Relaxed structures: UBi2O6

In UBi2O6, one Bi atom in 8 was replaced by Sb or Pb. All runs used one cell of 36 atoms, in which the atoms and the lattice relaxed.

UBi2O6 (P-3m1), relaxed in PBEsol:
{"group": "P-3m1", "cell": {"a": 3.855, "c": 9.606}, "sites": [["Bi", "2d", "1/3", "2/3", 0.3423], ["O", "2c", 0, 0, 0.2108], ["O", "2d", "1/3", "2/3", 0.5802], ["O", "2d", "1/3", "2/3", 0.9536], ["U", "1a", 0, 0, 0]]}

UBi2O6 (P-3m1), relaxed in BLYP+U:
{"group": "P-3m1", "cell": {"a": 3.962, "c": 9.877}, "sites": [["Bi", "2d", "1/3", "2/3", 0.3442], ["O", "2c", 0, 0, 0.2096], ["O", "2d", "1/3", "2/3", 0.5803], ["O", "2d", "1/3", "2/3", 0.9589], ["U", "1a", 0, 0, 0]]}

Sb substituting for Bi in UBi2O6 (P-3m1), 1 in 8, relaxed in PBEsol:
{"group": "P3m1", "cell": {"a": 7.697, "c": 9.613}, "sites": [["Bi", "1c", "2/3", "1/3", 0.6588], ["Bi", "3d", 0.1681, 0.3363, 0.6597], ["Bi", "3d", 0.5009, 0.0018, 0.3405], ["O", "1a", 0, 0, 0.5782], ["O", "1a", 0, 0, 0.953], ["O", "1b", "1/3", "2/3", 0.2149], ["O", "1b", "1/3", "2/3", 0.7867], ["O", "1c", "2/3", "1/3", 0.0276], ["O", "1c", "2/3", "1/3", 0.4214], ["O", "3d", 0.0028, 0.5014, 0.5798], ["O", "3d", 0.0061, 0.503, 0.9519], ["O", "3d", 0.1586, 0.3172, 0.42], ["O", "3d", 0.1662, 0.3324, 0.0511], ["O", "3d", 0.3316, 0.1658, 0.7886], ["O", "3d", 0.3568, 0.1784, 0.2079], ["Sb", "1a", 0, 0, 0.3605], ["U", "1b", "1/3", "2/3", 0.0013], ["U", "3d", 0.3328, 0.1664, 0.9997]]}

Pb substituting for Bi in UBi2O6 (P-3m1), 1 in 8, spin-polarized, relaxed in PBEsol:
{"group": "P3m1", "cell": {"a": 7.698, "c": 9.645}, "sites": [["Bi", "1c", "2/3", "1/3", 0.6569], ["Bi", "3d", 0.1657, 0.3315, 0.6569], ["Bi", "3d", 0.5001, 0.0001, 0.3426], ["O", "1a", 0, 0, 0.5861], ["O", "1a", 0, 0, 0.9501], ["O", "1b", "1/3", "2/3", 0.2075], ["O", "1b", "1/3", "2/3", 0.7917], ["O", "1c", "2/3", "1/3", 0.0567], ["O", "1c", "2/3", "1/3", 0.4183], ["O", "3d", 0.1663, 0.3326, 0.0436], ["O", "3d", 0.169, 0.3381, 0.4202], ["O", "3d", 0.3218, 0.1609, 0.2115], ["O", "3d", 0.3364, 0.1682, 0.7898], ["O", "3d", 0.5008, 0.0016, 0.5792], ["O", "3d", 0.5016, 0.0032, 0.9547], ["Pb", "1a", 0, 0, 0.3391], ["U", "1b", "1/3", "2/3", 0.9993], ["U", "3d", 0.3328, 0.1664, 0.9999]]}

Pb substituting for Bi in UBi2O6 (P-3m1), 1 in 8, spin-polarized, relaxed in BLYP+U:
{"group": "P3m1", "cell": {"a": 7.921, "c": 9.941}, "sites": [["Bi", "1c", "2/3", "1/3", 0.6562], ["Bi", "3d", 0.1648, 0.3297, 0.6545], ["Bi", "3d", 0.5001, 0.0002, 0.3471], ["O", "1a", 0, 0, 0.5865], ["O", "1a", 0, 0, 0.9554], ["O", "1b", "1/3", "2/3", 0.2026], ["O", "1b", "1/3", "2/3", 0.7954], ["O", "1c", "2/3", "1/3", 0.0531], ["O", "1c", "2/3", "1/3", 0.4193], ["O", "3d", 0.1658, 0.3316, 0.0373], ["O", "3d", 0.1718, 0.3436, 0.4213], ["O", "3d", 0.3244, 0.1622, 0.2096], ["O", "3d", 0.3354, 0.1677, 0.7906], ["O", "3d", 0.5018, 0.0036, 0.5806], ["O", "3d", 0.5025, 0.005, 0.9594], ["Pb", "1a", 0, 0, 0.3341], ["U", "1b", "1/3", "2/3", 0.999], ["U", "3d", 0.3329, 0.1664, 0.9991]]}
